Relaxed structures: CdHgSeTe

In CdHgSeTe, a fraction x of the Se atoms was replaced by S. Every composition used one cell of 8 atoms with 2 of these sites, and the atoms and the lattice relaxed.

CdHgSeTe (Pm), relaxed in LDA (GPAW):
{"group": "Pm", "cell": {"a": 6.203, "b": 4.411, "c": 8.813, "beta": 90.01}, "sites": [["Cd", "1a", 0.0199, 0, 0.4982], ["Cd", "1b", 0.4816, 0.5, 0.2498], ["Hg", "1a", 0.012, 0, 0.0023], ["Hg", "1b", 0.4873, 0.5, 0.7499], ["Se", "1b", 0.2483, 0.5, 0.4984], ["Se", "1b", 0.2512, 0.5, 0.0008], ["Te", "1a", 0.746, 0, 0.2528], ["Te", "1a", 0.7536, 0, 0.7477]]}

CdHgSeTe (Pm), relaxed in BEEF-vdW (VASP):
{"group": "Pm", "cell": {"a": 6.492, "b": 4.609, "c": 9.215, "beta": 90.03}, "sites": [["Cd", "1a", 0.0212, 0, 0.4974], ["Cd", "1b", 0.4809, 0.5, 0.2496], ["Hg", "1a", 0.0106, 0, 0.0025], ["Hg", "1b", 0.4877, 0.5, 0.7513], ["Se", "1b", 0.2487, 0.5, 0.4979], ["Se", "1b", 0.251, 0.5, 0.0013], ["Te", "1a", 0.7457, 0, 0.2529], ["Te", "1a", 0.7542, 0, 0.7471]]}

Cd2Hg2SeSTe2 (Pm), relaxed in PBEsol (our DFT code):
{"group": "Pm", "cell": {"a": 6.217, "b": 4.421, "c": 8.848, "beta": 90.09}, "sites": [["Cd", "1a", 0.0184, 0, 0.4978], ["Cd", "1b", 0.474, 0.5, 0.2409], ["Hg", "1a", 0.0266, 0, 0.001], ["Hg", "1b", 0.4804, 0.5, 0.7614], ["S", "1b", 0.2481, 0.5, 0.0006], ["Se", "1b", 0.2527, 0.5, 0.4997], ["Te", "1a", 0.7471, 0, 0.2474], ["Te", "1a", 0.7527, 0, 0.7512]]}

Cd2Hg2SeSTe2 (Pm), relaxed in LDA (GPAW):
{"group": "Pm", "cell": {"a": 6.134, "b": 4.367, "c": 8.732, "beta": 90.06}, "sites": [["Cd", "1a", 0.0166, 0, 0.4977], ["Cd", "1b", 0.4752, 0.5, 0.2415], ["Hg", "1a", 0.0272, 0, 0.002], ["Hg", "1b", 0.481, 0.5, 0.7594], ["S", "1b", 0.2496, 0.5, 0.0013], ["Se", "1b", 0.2508, 0.5, 0.4986], ["Te", "1a", 0.746, 0, 0.2481], ["Te", "1a", 0.7538, 0, 0.7513]]}

Cd2Hg2SeSTe2 (Pm), relaxed in BEEF-vdW (VASP):
{"group": "Pm", "cell": {"a": 6.409, "b": 4.565, "c": 9.132, "beta": 90.11}, "sites": [["Cd", "1a", 0.0208, 0, 0.4961], ["Cd", "1b", 0.4744, 0.5, 0.2406], ["Hg", "1a", 0.0216, 0, 0.0014], ["Hg", "1b", 0.4819, 0.5, 0.7635], ["S", "1b", 0.2487, 0.5, 0.0023], ["Se", "1b", 0.2528, 0.5, 0.4985], ["Te", "1a", 0.7457, 0, 0.2485], ["Te", "1a", 0.7541, 0, 0.749]]}

Cd2Hg2SeSTe2 (Pm), relaxed in HSE06 (VASP):
{"group": "Pm", "cell": {"a": 6.281, "b": 4.465, "c": 8.929, "beta": 90.07}, "sites": [["Cd", "1a", 0.0193, 0, 0.4983], ["Cd", "1b", 0.475, 0.5, 0.2406], ["Hg", "1a", 0.0232, 0, 0.0006], ["Hg", "1b", 0.482, 0.5, 0.7616], ["S", "1b", 0.2476, 0.5, 0.0002], ["Se", "1b", 0.2533, 0.5, 0.4999], ["Te", "1a", 0.7482, 0, 0.2477], ["Te", "1a", 0.7515, 0, 0.7511]]}

CdHgSTe (Pm), relaxed in PBEsol (our DFT code):
{"group": "Pm", "cell": {"a": 6.16, "b": 4.376, "c": 8.743, "beta": 90.08}, "sites": [["Cd", "1a", 0.0359, 0, 0.4982], ["Cd", "1b", 0.4681, 0.5, 0.2488], ["Hg", "1a", 0.0224, 0, 0.0015], ["Hg", "1b", 0.4742, 0.5, 0.7526], ["S", "1b", 0.2491, 0.5, 0.0004], ["S", "1b", 0.2505, 0.5, 0.4989], ["Te", "1a", 0.7471, 0, 0.2529], ["Te", "1a", 0.7526, 0, 0.7466]]}

CdHgSTe (Pm), relaxed in BEEF-vdW (VASP):
{"group": "Pm", "cell": {"a": 6.346, "b": 4.512, "c": 9.023, "beta": 90.18}, "sites": [["Cd", "1a", 0.0386, 0, 0.4958], ["Cd", "1b", 0.4686, 0.5, 0.2493], ["Hg", "1a", 0.0166, 0, 0.0013], ["Hg", "1b", 0.4762, 0.5, 0.7566], ["S", "1b", 0.2491, 0.5, 0.0025], ["S", "1b", 0.2508, 0.5, 0.4976], ["Te", "1a", 0.7459, 0, 0.2535], ["Te", "1a", 0.7542, 0, 0.7435]]}

CdHgSTe (Pm), relaxed in HSE06 (VASP):
{"group": "Pm", "cell": {"a": 6.223, "b": 4.42, "c": 8.828, "beta": 90.11}, "sites": [["Cd", "1a", 0.0361, 0, 0.4983], ["Cd", "1b", 0.4694, 0.5, 0.2484], ["Hg", "1a", 0.0187, 0, 0.0006], ["Hg", "1b", 0.4763, 0.5, 0.7543], ["S", "1b", 0.248, 0.5, 0.0002], ["S", "1b", 0.2518, 0.5, 0.4994], ["Te", "1a", 0.7483, 0, 0.2526], ["Te", "1a", 0.7514, 0, 0.7461]]}
